Relaxed structures: Y5SiSe5

Films of Y5SiSe5 with (100) faces were cut to different thicknesses. Each has the bulk's composition, and bare surfaces. Indices refer to the conventional cell of the ordered crystal (C2/m). The in-plane lattice was held at the bulk's, and all atoms relaxed.

Y5SiSe5 (C2/m), relaxed in PBEsol:
{"group": "C2/m", "cell": {"a": 12.766, "b": 5.694, "c": 8.044, "beta": 108.38}, "sites": [["Se", "2d", 0, 0.5, 0.5], ["Se", "4i", 0.1684, 0, 0.8336], ["Se", "4i", 0.1685, 0, 0.3355], ["Si", "2b", 0, 0.5, 0], ["Y", "2a", 0, 0, 0], ["Y", "4i", 0.1604, 0.5, 0.8298], ["Y", "4i", 0.1625, 0.5, 0.3309]]}

The (100) surface of Y5SiSe5 (C2/m), 6.1 Å film, relaxed in r2SCAN:
11
Lattice="5.7635 0 0 0 8.1591 0 0 0 17.0829" pbc="T T F"
Se 2.882 4.165 6.336
Se 2.882 8.072 6.336
Y 0 0.005 6.68
Y 0 4.072 6.68
Se 0 2.039 8.541
Si 0 6.118 8.541
Y 2.882 6.118 8.541
Y 0 0.005 10.403
Y 0 4.072 10.403
Se 2.882 4.165 10.747
Se 2.882 8.072 10.747

The (100) surface of Y5SiSe5 (C2/m), 6.1 Å film, relaxed in PBEsol:
11
Lattice="5.6945 0 0 0 8.0435 0 0 0 17.0829" pbc="T T F"
Se 2.847 4.1 6.359
Se 2.847 7.964 6.359
Y 0 0.011 6.685
Y 0 4.009 6.685
Se 0 2.01 8.541
Si 0 6.031 8.541
Y 2.847 6.031 8.541
Y 0 0.011 10.398
Y 0 4.009 10.398
Se 2.847 4.099 10.724
Se 2.847 7.963 10.724

The (100) surface of Y5SiSe5 (C2/m), 12.1 Å film, relaxed in r2SCAN:
22
Lattice="5.7635 0 0 0 8.1591 0 0 0 23.1406" pbc="T T F"
Se 2.882 4.121 6.283
Se 2.882 8.132 6.282
Y 0 0.035 6.699
Y 0 4.053 6.703
Y 2.882 6.129 8.316
Si 0 6.128 8.491
Se 0 2.035 8.558
Y 0 4.1 10.506
Se 2.882 4.103 10.547
Y 0 8.135 10.544
Se 2.882 8.132 10.574
Se 0 2.063 12.566
Y 2.882 2.06 12.596
Se 0 6.093 12.594
Y 2.882 6.095 12.635
Se 2.882 0.002 14.582
Si 2.882 4.067 14.65
Y 0 4.067 14.825
Y 2.882 2.001 16.441
Y 2.882 6.142 16.438
Se 0 2.063 16.858
Se 0 6.074 16.857

The (100) surface of Y5SiSe5 (C2/m), 12.1 Å film, relaxed in PBEsol:
22
Lattice="5.6945 0 0 0 8.0435 0 0 0 23.1406" pbc="T T F"
Se 2.847 4.048 6.362
Se 2.847 8.031 6.365
Y 0 0.037 6.759
Y 0 3.991 6.76
Y 2.847 6.039 8.385
Si 0 6.037 8.548
Se 0 2.008 8.613
Se 2.847 4.023 10.529
Y 0 4.037 10.557
Y 0 8.024 10.581
Se 2.847 8.038 10.551
Se 0 2.013 12.59
Y 2.847 2.027 12.559
Se 0 6.028 12.612
Y 2.847 6.014 12.584
Se 2.847 8.043 14.527
Si 2.847 4.014 14.593
Y 0 4.011 14.755
Y 2.847 1.97 16.381
Y 2.847 6.06 16.381
Se 0 2.02 16.776
Se 0 6.003 16.779

The (100) surface of Y5SiSe5 (C2/m), 18.2 Å film, relaxed in r2SCAN:
33
Lattice="5.7635 0 0 0 8.1591 0 0 0 29.1982" pbc="T T F"
Se 2.882 4.122 6.231
Se 2.882 8.136 6.234
Y 0 0.038 6.639
Y 0 4.056 6.641
Y 2.882 6.128 8.259
Si 0 6.13 8.433
Se 0 2.041 8.501
Y 0 4.105 10.435
Se 2.882 4.121 10.533
Y 0 8.141 10.467
Se 2.882 8.133 10.548
Se 0 2.051 12.502
Se 0 6.118 12.527
Y 2.882 2.052 12.6
Y 2.882 6.119 12.643
Y 0 4.077 14.599
Si 2.882 4.077 14.599
Se 2.882 8.157 14.599
Y 2.882 2.036 16.556
Y 2.882 6.102 16.598
Se 0 2.036 16.671
Se 0 6.103 16.696
Y 0 0.014 18.731
Se 2.882 0.022 18.65
Se 2.882 4.033 18.665
Y 0 4.049 18.763
Se 0 6.113 20.697
Si 0 2.024 20.765
Y 2.882 2.027 20.939
Y 0 4.098 22.557
Y 0 8.116 22.559
Se 2.882 0.018 22.965
Se 2.882 4.032 22.968

The (100) surface of Y5SiSe5 (C2/m), 18.2 Å film, relaxed in PBEsol:
33
Lattice="5.6945 0 0 0 8.0435 0 0 0 29.1982" pbc="T T F"
Se 2.847 4.048 6.359
Se 2.847 8.033 6.369
Y 0 3.991 6.748
Y 0 0.036 6.752
Y 2.847 6.035 8.384
Si 0 6.034 8.541
Se 0 2.014 8.605
Y 0 4.039 10.542
Se 2.847 4.041 10.57
Y 0 8.027 10.558
Se 2.847 8.034 10.574
Se 0 1.993 12.576
Y 2.847 2.016 12.616
Y 2.847 6.036 12.649
Se 0 6.054 12.593
Y 0 4.019 14.599
Si 2.847 4.019 14.599
Se 2.847 8.041 14.599
Y 2.847 2.003 16.549
Se 0 1.985 16.606
Se 0 6.046 16.622
Y 2.847 6.023 16.583
Y 0 0.012 18.641
Se 2.847 0.004 18.624
Se 2.847 3.998 18.629
Y 0 4 18.656
Se 0 6.025 20.593
Si 0 2.005 20.658
Y 2.847 2.004 20.814
Y 0 8.003 22.446
Y 0 4.048 22.45
Se 2.847 0.006 22.829
Se 2.847 3.991 22.839
